Relaxed structures: BiRuO3

In BiRuO3, every Ru atom was replaced by Sc or Ti. Each began in the structure of BiRuO3, and the atoms and the lattice relaxed within its symmetry.

BiRuO3 (R3m), unstable to distortion according to a learned potential, relaxed in PBEsol (VASP):
{"group": "R3m", "cell": {"a": 5.737, "c": 6.603}, "sites": [["Bi", "3a", 0, 0, 0.5021], ["O", "9b", 0.0312, 0.5156, 0.4216], ["Ru", "3a", 0, 0, 0.9604]]}

BiScO3 (R3m), held on the lattice of BiRuO3, relaxed in PBEsol (VASP):
{"group": "R3m", "cell": {"a": 5.737, "c": 6.6}, "sites": [["Bi", "3a", 0, 0, 0.5132], ["O", "9b", 0.0307, 0.5154, 0.4154], ["Sc", "3a", 0, 0, 0.9677]]}
